Relaxed structures: Zn4S3O

Biaxial strain was applied to Zn4S3O in the (0001) plane. Positive strain is tensile. Indices refer to the conventional cell of the ordered crystal (P3m1). The atoms and the rest of the lattice relaxed, so that the only stress is the imposed one.

Zn4S3O (P3m1), -2% biaxial strain in the (0001) plane, relaxed in PBEsol (Quantum ESPRESSO):
{"group": "P3m1", "cell": {"a": 3.587, "c": 12.064}, "sites": [["O", "1b", "1/3", "2/3", 0.6888], ["S", "1b", "1/3", "2/3", 0.186], ["S", "1c", "2/3", "1/3", 0.4515], ["S", "1c", "2/3", "1/3", 0.9206], ["Zn", "1b", "1/3", "2/3", 0.5269], ["Zn", "1b", "1/3", "2/3", 0.9957], ["Zn", "1c", "2/3", "1/3", 0.2613], ["Zn", "1c", "2/3", "1/3", 0.7297]]}

Zn4S3O (P3m1), -1% biaxial strain in the (0001) plane, relaxed in PBEsol (Quantum ESPRESSO):
{"group": "P3m1", "cell": {"a": 3.624, "c": 11.976}, "sites": [["O", "1b", "1/3", "2/3", 0.6894], ["S", "1b", "1/3", "2/3", 0.1869], ["S", "1c", "2/3", "1/3", 0.4526], ["S", "1c", "2/3", "1/3", 0.9215], ["Zn", "1b", "1/3", "2/3", 0.5263], ["Zn", "1b", "1/3", "2/3", 0.9946], ["Zn", "1c", "2/3", "1/3", 0.2604], ["Zn", "1c", "2/3", "1/3", 0.7289]]}

Zn4S3O (P3m1), +1% biaxial strain in the (0001) plane, relaxed in PBEsol (Quantum ESPRESSO):
{"group": "P3m1", "cell": {"a": 3.697, "c": 11.8}, "sites": [["O", "1b", "1/3", "2/3", 0.6905], ["S", "1b", "1/3", "2/3", 0.1887], ["S", "1c", "2/3", "1/3", 0.4549], ["S", "1c", "2/3", "1/3", 0.9232], ["Zn", "1b", "1/3", "2/3", 0.5251], ["Zn", "1b", "1/3", "2/3", 0.9922], ["Zn", "1c", "2/3", "1/3", 0.2586], ["Zn", "1c", "2/3", "1/3", 0.7274]]}

Zn4S3O (P3m1), +2% biaxial strain in the (0001) plane, relaxed in PBEsol (Quantum ESPRESSO):
{"group": "P3m1", "cell": {"a": 3.734, "c": 11.714}, "sites": [["O", "1b", "1/3", "2/3", 0.691], ["S", "1b", "1/3", "2/3", 0.1897], ["S", "1c", "2/3", "1/3", 0.4561], ["S", "1c", "2/3", "1/3", 0.9239], ["Zn", "1b", "1/3", "2/3", 0.5245], ["Zn", "1b", "1/3", "2/3", 0.9912], ["Zn", "1c", "2/3", "1/3", 0.2577], ["Zn", "1c", "2/3", "1/3", 0.7266]]}

Zn4S3O (P3m1), +2% biaxial strain in the (0001) plane, other dimensions held, relaxed in PBEsol (Quantum ESPRESSO):
{"group": "P3m1", "cell": {"a": 3.734, "c": 11.888}, "sites": [["O", "1b", "1/3", "2/3", 0.6898], ["S", "1b", "1/3", "2/3", 0.189], ["S", "1c", "2/3", "1/3", 0.4552], ["S", "1c", "2/3", "1/3", 0.9236], ["Zn", "1b", "1/3", "2/3", 0.5249], ["Zn", "1b", "1/3", "2/3", 0.9921], ["Zn", "1c", "2/3", "1/3", 0.2584], ["Zn", "1c", "2/3", "1/3", 0.7277]]}
